Relaxed structures: LaYPtPd

In LaYPtPd, every Pd atom was replaced by Cu, Zn or Rh. Each began in the structure of LaYPtPd, and the atoms and the lattice relaxed within its symmetry.

LaYPtPd (Amm2), relaxed in PBEsol (our DFT code):
{"group": "Amm2", "cell": {"a": 4.529, "b": 3.788, "c": 10.689}, "sites": [["La", "2a", 0, 0, 0.9993], ["Pd", "2b", 0.5, 0, 0.5534], ["Pt", "2a", 0, 0, 0.726], ["Y", "2b", 0.5, 0, 0.273]]}

LaYPtPd (Amm2), relaxed in AM05 (Quantum ESPRESSO):
{"group": "Amm2", "cell": {"a": 4.541, "b": 3.784, "c": 10.696}, "sites": [["La", "2a", 0, 0, 0.9992], ["Pd", "2b", 0.5, 0, 0.5541], ["Pt", "2a", 0, 0, 0.7256], ["Y", "2b", 0.5, 0, 0.2729]]}

LaYPtPd (Amm2), relaxed in optPBE-vdW (VASP):
{"group": "Amm2", "cell": {"a": 4.602, "b": 3.855, "c": 10.915}, "sites": [["La", "2a", 0, 0, 0.0002], ["Pd", "2b", 0.5, 0, 0.5506], ["Pt", "2a", 0, 0, 0.7286], ["Y", "2b", 0.5, 0, 0.2723]]}

LaYPtPd (Amm2), relaxed in r2SCAN+SOC (our DFT code):
{"group": "Amm2", "cell": {"a": 4.555, "b": 3.849, "c": 10.823}, "sites": [["La", "2a", 0, 0, 0.9996], ["Pd", "2b", 0.5, 0, 0.5535], ["Pt", "2a", 0, 0, 0.7265], ["Y", "2b", 0.5, 0, 0.2722]]}

LaYPtPd (Amm2), relaxed in HSE06 (our DFT code):
{"group": "Amm2", "cell": {"a": 4.616, "b": 3.846, "c": 10.748}, "sites": [["La", "2a", 0, 0, 0.0001], ["Pd", "2b", 0.5, 0, 0.5542], ["Pt", "2a", 0, 0, 0.7257], ["Y", "2b", 0.5, 0, 0.2717]]}

LaYPtPd (Amm2), relaxed in HSEsol (our DFT code):
{"group": "Amm2", "cell": {"a": 4.571, "b": 3.803, "c": 10.634}, "sites": [["La", "2a", 0, 0, 0.9999], ["Pd", "2b", 0.5, 0, 0.5544], ["Pt", "2a", 0, 0, 0.7255], ["Y", "2b", 0.5, 0, 0.2719]]}

LaYPtCu (Amm2), relaxed in PBEsol (our DFT code):
{"group": "Amm2", "cell": {"a": 4.455, "b": 3.842, "c": 10.604}, "sites": [["Cu", "2b", 0.5, 0, 0.5646], ["La", "2a", 0, 0, 0.9967], ["Pt", "2a", 0, 0, 0.7164], ["Y", "2b", 0.5, 0, 0.2739]]}

LaYPtCu (Amm2), relaxed in optPBE-vdW (VASP):
{"group": "Amm2", "cell": {"a": 4.54, "b": 3.896, "c": 10.83}, "sites": [["Cu", "2b", 0.5, 0, 0.5603], ["La", "2a", 0, 0, 0.998], ["Pt", "2a", 0, 0, 0.7201], ["Y", "2b", 0.5, 0, 0.2733]]}

LaYPtCu (Amm2), relaxed in r2SCAN+SOC (our DFT code):
{"group": "Amm2", "cell": {"a": 4.499, "b": 3.909, "c": 10.688}, "sites": [["Cu", "2b", 0.5, 0, 0.5656], ["La", "2a", 0, 0, 0.9973], ["Pt", "2a", 0, 0, 0.7161], ["Y", "2b", 0.5, 0, 0.2727]]}

LaYPtCu (Amm2), relaxed in HSE06 (our DFT code):
{"group": "Amm2", "cell": {"a": 4.588, "b": 3.864, "c": 10.734}, "sites": [["Cu", "2b", 0.5, 0, 0.5653], ["La", "2a", 0, 0, 0.9979], ["Pt", "2a", 0, 0, 0.7159], ["Y", "2b", 0.5, 0, 0.2726]]}

LaYPtCu (Amm2), relaxed in HSEsol (our DFT code):
{"group": "Amm2", "cell": {"a": 4.541, "b": 3.82, "c": 10.616}, "sites": [["Cu", "2b", 0.5, 0, 0.5658], ["La", "2a", 0, 0, 0.9975], ["Pt", "2a", 0, 0, 0.7156], ["Y", "2b", 0.5, 0, 0.2729]]}

LaYPtZn (Amm2), relaxed in PBEsol (our DFT code):
{"group": "Amm2", "cell": {"a": 4.465, "b": 3.937, "c": 10.74}, "sites": [["La", "2a", 0, 0, 0.9946], ["Pt", "2a", 0, 0, 0.7122], ["Y", "2b", 0.5, 0, 0.2765], ["Zn", "2b", 0.5, 0, 0.5684]]}

LaYPtZn (Amm2), relaxed in optPBE-vdW (VASP):
{"group": "Amm2", "cell": {"a": 4.556, "b": 3.979, "c": 10.974}, "sites": [["La", "2a", 0, 0, 0.9954], ["Pt", "2a", 0, 0, 0.7166], ["Y", "2b", 0.5, 0, 0.2753], ["Zn", "2b", 0.5, 0, 0.5644]]}

LaYPtZn (Amm2), relaxed in r2SCAN+SOC (our DFT code):
{"group": "Amm2", "cell": {"a": 4.505, "b": 4.019, "c": 10.824}, "sites": [["La", "2a", 0, 0, 0.9956], ["Pt", "2a", 0, 0, 0.7119], ["Y", "2b", 0.5, 0, 0.2747], ["Zn", "2b", 0.5, 0, 0.5695]]}

LaYPtZn (Amm2), relaxed in HSE06 (our DFT code):
{"group": "Amm2", "cell": {"a": 4.591, "b": 3.968, "c": 10.888}, "sites": [["La", "2a", 0, 0, 0.9961], ["Pt", "2a", 0, 0, 0.7103], ["Y", "2b", 0.5, 0, 0.2756], ["Zn", "2b", 0.5, 0, 0.5697]]}

LaYPtZn (Amm2), relaxed in HSEsol (our DFT code):
{"group": "Amm2", "cell": {"a": 4.541, "b": 3.915, "c": 10.799}, "sites": [["La", "2a", 0, 0, 0.9955], ["Pt", "2a", 0, 0, 0.7099], ["Y", "2b", 0.5, 0, 0.2762], ["Zn", "2b", 0.5, 0, 0.5701]]}

LaYPtRh (Amm2), relaxed in PBEsol (our DFT code):
{"group": "Amm2", "cell": {"a": 4.217, "b": 3.85, "c": 10.942}, "sites": [["La", "2a", 0, 0, 0.9997], ["Pt", "2a", 0, 0, 0.7253], ["Rh", "2b", 0.5, 0, 0.5498], ["Y", "2b", 0.5, 0, 0.2769]]}

LaYPtRh (Amm2), relaxed in AM05 (Quantum ESPRESSO):
{"group": "Amm2", "cell": {"a": 4.248, "b": 3.838, "c": 10.915}, "sites": [["La", "2a", 0, 0, 0.9996], ["Pt", "2a", 0, 0, 0.7248], ["Rh", "2b", 0.5, 0, 0.5509], ["Y", "2b", 0.5, 0, 0.2764]]}

LaYPtRh (Amm2), relaxed in optPBE-vdW (VASP):
{"group": "Amm2", "cell": {"a": 4.316, "b": 3.911, "c": 11.118}, "sites": [["La", "2a", 0, 0, 0], ["Pt", "2a", 0, 0, 0.7275], ["Rh", "2b", 0.5, 0, 0.5477], ["Y", "2b", 0.5, 0, 0.2765]]}

LaYPtRh (Amm2), relaxed in r2SCAN+SOC (our DFT code):
{"group": "Amm2", "cell": {"a": 4.232, "b": 3.906, "c": 11.116}, "sites": [["La", "2a", 0, 0, 0.9992], ["Pt", "2a", 0, 0, 0.725], ["Rh", "2b", 0.5, 0, 0.5511], ["Y", "2b", 0.5, 0, 0.2764]]}

LaYPtRh (Amm2), relaxed in HSE06 (our DFT code):
{"group": "Amm2", "cell": {"a": 4.314, "b": 3.872, "c": 10.981}, "sites": [["La", "2a", 0, 0, 0.0012], ["Pt", "2a", 0, 0, 0.7259], ["Rh", "2b", 0.5, 0, 0.5478], ["Y", "2b", 0.5, 0, 0.2768]]}

LaYPtRh (Amm2), relaxed in HSEsol (our DFT code):
{"group": "Amm2", "cell": {"a": 4.266, "b": 3.834, "c": 10.881}, "sites": [["La", "2a", 0, 0, 0.0013], ["Pt", "2a", 0, 0, 0.7257], ["Rh", "2b", 0.5, 0, 0.5478], ["Y", "2b", 0.5, 0, 0.277]]}

LaYPtCu (Amm2), held on the lattice of LaYPtPd, relaxed in r2SCAN (our DFT code):
{"group": "Amm2", "cell": {"a": 4.568, "b": 3.843, "c": 10.827}, "sites": [["Cu", "2b", 0.5, 0, 0.5644], ["La", "2a", 0, 0, 0.9985], ["Pt", "2a", 0, 0, 0.7166], ["Y", "2b", 0.5, 0, 0.2723]]}

LaYPtCu (Amm2), held on the lattice of LaYPtPd, relaxed in PBEsol (our DFT code):
{"group": "Amm2", "cell": {"a": 4.529, "b": 3.788, "c": 10.689}, "sites": [["Cu", "2b", 0.5, 0, 0.5644], ["La", "2a", 0, 0, 0.9976], ["Pt", "2a", 0, 0, 0.7163], ["Y", "2b", 0.5, 0, 0.2735]]}

LaYPtCu (Amm2), held on the lattice of LaYPtPd, relaxed in optPBE-vdW (VASP):
{"group": "Amm2", "cell": {"a": 4.602, "b": 3.855, "c": 10.915}, "sites": [["Cu", "2b", 0.5, 0, 0.5599], ["La", "2a", 0, 0, 0.9987], ["Pt", "2a", 0, 0, 0.7203], ["Y", "2b", 0.5, 0, 0.2728]]}

LaYPtCu (Amm2), held on the lattice of LaYPtPd, relaxed in r2SCAN+SOC (our DFT code):
{"group": "Amm2", "cell": {"a": 4.555, "b": 3.849, "c": 10.824}, "sites": [["Cu", "2b", 0.5, 0, 0.5651], ["La", "2a", 0, 0, 0.9983], ["Pt", "2a", 0, 0, 0.716], ["Y", "2b", 0.5, 0, 0.2722]]}

LaYPtCu (Amm2), held on the lattice of LaYPtPd, relaxed in HSE06 (our DFT code):
{"group": "Amm2", "cell": {"a": 4.615, "b": 3.846, "c": 10.748}, "sites": [["Cu", "2b", 0.5, 0, 0.5652], ["La", "2a", 0, 0, 0.9982], ["Pt", "2a", 0, 0, 0.7158], ["Y", "2b", 0.5, 0, 0.2725]]}

LaYPtCu (Amm2), held on the lattice of LaYPtPd, relaxed in HSEsol (our DFT code):
{"group": "Amm2", "cell": {"a": 4.57, "b": 3.804, "c": 10.636}, "sites": [["Cu", "2b", 0.5, 0, 0.5657], ["La", "2a", 0, 0, 0.9978], ["Pt", "2a", 0, 0, 0.7154], ["Y", "2b", 0.5, 0, 0.2727]]}
